Relaxed structures: In3P2As

In In3P2As, every In atom was replaced by Al or Ga. Each began in the structure of In3P2As, and the atoms and the lattice relaxed within its symmetry.

Al3P2As (Imm2), relaxed in LDA (VASP):
{"group": "Imm2", "cell": {"a": 3.898, "b": 11.686, "c": 5.505}, "sites": [["Al", "2b", 0, 0.5, 0.011], ["Al", "4d", 0, 0.1708, 0.9944], ["As", "2a", 0, 0, 0.2489], ["P", "4d", 0, 0.3325, 0.2506]]}

Ga3P2As (Imm2), relaxed in LDA (VASP):
{"group": "Imm2", "cell": {"a": 3.867, "b": 11.593, "c": 5.461}, "sites": [["As", "2a", 0, 0, 0.2491], ["Ga", "2b", 0, 0.5, 0.0117], ["Ga", "4d", 0, 0.1712, 0.9941], ["P", "4d", 0, 0.3326, 0.2505]]}
